Relaxed structures: Y5RuIr4

Films of Y5RuIr4 were cut with (110) or (101) faces. Each has the bulk's composition, and bare surfaces. Indices refer to the conventional cell of the ordered crystal (P4/mmm). On the cubic axes of the simpler crystal in which Ru and Ir aren't told apart, (110) is of the type {110} and (101) is of the type {510}. The in-plane lattice was held at the bulk's, and all atoms relaxed.

Y5RuIr4 (P4/mmm), relaxed in PBEsol:
{"group": "P4/mmm", "cell": {"a": 3.396, "c": 16.706}, "sites": [["Ir", "2h", 0.5, 0.5, 0.1001], ["Ir", "2h", 0.5, 0.5, 0.3], ["Ru", "1d", 0.5, 0.5, 0.5], ["Y", "1a", 0, 0, 0], ["Y", "2g", 0, 0, 0.2008], ["Y", "2g", 0, 0, 0.4021]]}

The (110) surface of Y5RuIr4 (P4/mmm), 9.6 Å film, relaxed in r2SCAN:
40
Lattice="16.9008 0 0 0 4.8436 0 0 0 20.2051" pbc="T T F"
Y 0 2.422 6.396
Y 3.378 2.422 6.392
Y 13.523 2.422 6.392
Y 6.728 2.422 6.467
Y 10.173 2.422 6.467
Ir 5.095 0 6.641
Ir 11.806 0 6.641
Ir 1.691 0 6.65
Ru 8.45 0 6.665
Ir 15.21 0 6.65
Ir 1.687 2.422 8.787
Ir 5.045 2.422 8.801
Ru 8.45 2.422 8.84
Ir 11.856 2.422 8.801
Ir 15.214 2.422 8.787
Y 0 0 8.899
Y 3.376 0 8.891
Y 6.756 0 8.911
Y 10.145 0 8.911
Y 13.525 0 8.891
Y 0 2.422 11.306
Y 3.376 2.422 11.314
Y 6.756 2.422 11.294
Y 10.145 2.422 11.294
Y 13.525 2.422 11.314
Ir 1.687 0 11.418
Ir 5.045 0 11.404
Ru 8.45 0 11.365
Ir 11.856 0 11.404
Ir 15.214 0 11.418
Ru 8.45 2.422 13.54
Ir 1.691 2.422 13.555
Ir 5.095 2.422 13.564
Ir 11.806 2.422 13.564
Ir 15.21 2.422 13.555
Y 6.728 0 13.738
Y 10.173 0 13.738
Y 0 0 13.81
Y 3.378 0 13.813
Y 13.523 0 13.813

The (110) surface of Y5RuIr4 (P4/mmm), 9.6 Å film, relaxed in PBEsol:
40
Lattice="16.7061 0 0 0 4.8034 0 0 0 20.2051" pbc="T T F"
Y 0 2.402 6.421
Y 3.343 2.402 6.417
Y 13.363 2.402 6.417
Y 6.661 2.402 6.495
Y 10.045 2.402 6.495
Ir 1.671 0 6.685
Ir 5.032 0 6.682
Ru 8.353 0 6.73
Ir 11.674 0 6.682
Ir 15.035 0 6.685
Ir 1.667 2.402 8.787
Ir 4.987 2.402 8.803
Ru 8.353 2.402 8.837
Ir 11.719 2.402 8.803
Ir 15.039 2.402 8.787
Y 0 0 8.916
Y 3.337 0 8.908
Y 6.678 0 8.931
Y 10.028 0 8.931
Y 13.369 0 8.908
Y 0 2.402 11.289
Y 3.337 2.402 11.297
Y 6.678 2.402 11.275
Y 10.028 2.402 11.275
Y 13.369 2.402 11.297
Ir 1.667 0 11.418
Ir 4.987 0 11.403
Ru 8.353 0 11.368
Ir 11.719 0 11.403
Ir 15.039 0 11.418
Ir 1.671 2.402 13.521
Ir 5.032 2.402 13.523
Ru 8.353 2.402 13.475
Ir 11.674 2.402 13.523
Ir 15.035 2.402 13.521
Y 6.661 0 13.71
Y 10.045 0 13.71
Y 0 0 13.785
Y 3.343 0 13.788
Y 13.363 0 13.788

The (101) surface of Y5RuIr4 (P4/mmm), 13.3 Å film, relaxed in r2SCAN:
40
Lattice="17.2444 0 0 0 3.4249 0 0 0 25.6617" pbc="T T F"
Y 9.497 0 6.606
Ir 1.092 1.712 6.805
Y 12.957 0 7.276
Ir 4.808 1.712 7.48
Y 16.456 0 7.721
Ru 8.048 1.712 7.954
Y 2.696 0 8.285
Ir 11.124 1.712 8.465
Ir 14.379 1.712 9.039
Y 6.039 0 9.16
Ir 0.54 1.712 9.716
Y 9.256 0 9.981
Ir 3.964 1.712 10.41
Y 12.511 0 10.601
Y 15.827 0 11.103
Ru 7.311 1.712 11.235
Y 1.934 0 11.652
Ir 10.579 1.712 11.985
Y 5.277 0 12.407
Ir 13.876 1.712 12.575
Ir 17.19 1.712 13.087
Y 8.545 0 13.255
Ir 3.242 1.712 13.677
Y 11.887 0 14.009
Ru 6.511 1.712 14.427
Y 15.24 0 14.559
Y 1.311 0 15.061
Ir 9.858 1.712 15.251
Y 4.566 0 15.681
Ir 13.282 1.712 15.946
Y 7.783 0 16.502
Ir 16.687 1.712 16.622
Ir 2.697 1.712 17.197
Y 11.126 0 17.377
Ru 5.773 1.712 17.708
Y 14.61 0 17.941
Ir 9.014 1.712 18.182
Y 0.865 0 18.386
Ir 12.73 1.712 18.857
Y 4.325 0 19.056

The (101) surface of Y5RuIr4 (P4/mmm), 13.3 Å film, relaxed in PBEsol:
40
Lattice="17.0478 0 0 0 3.3965 0 0 0 25.6617" pbc="T T F"
Y 9.353 0 6.652
Ir 1.088 1.698 6.86
Y 12.793 0 7.311
Ir 4.811 1.698 7.528
Y 16.26 0 7.754
Ru 7.935 1.698 8.013
Y 2.688 0 8.311
Ir 10.987 1.698 8.506
Ir 14.206 1.698 9.067
Y 5.973 0 9.228
Ir 0.536 1.698 9.731
Y 9.154 0 10.01
Ir 3.908 1.698 10.434
Y 12.372 0 10.62
Y 15.646 0 11.11
Ru 7.237 1.698 11.261
Y 1.904 0 11.655
Ir 10.469 1.698 11.998
Y 5.21 0 12.414
Ir 13.724 1.698 12.581
Ir 16.988 1.698 13.08
Y 8.454 0 13.248
Ir 3.196 1.698 13.664
Y 11.76 0 14.007
Ru 6.427 1.698 14.4
Y 15.066 0 14.551
Y 1.293 0 15.042
Ir 9.756 1.698 15.228
Y 4.51 0 15.651
Ir 13.128 1.698 15.931
Y 7.691 0 16.434
Ir 16.506 1.698 16.595
Ir 2.677 1.698 17.156
Y 10.976 0 17.351
Ru 5.729 1.698 17.649
Y 14.452 0 17.907
Ir 8.853 1.698 18.134
Y 0.871 0 18.35
Ir 12.576 1.698 18.802
Y 4.311 0 19.01
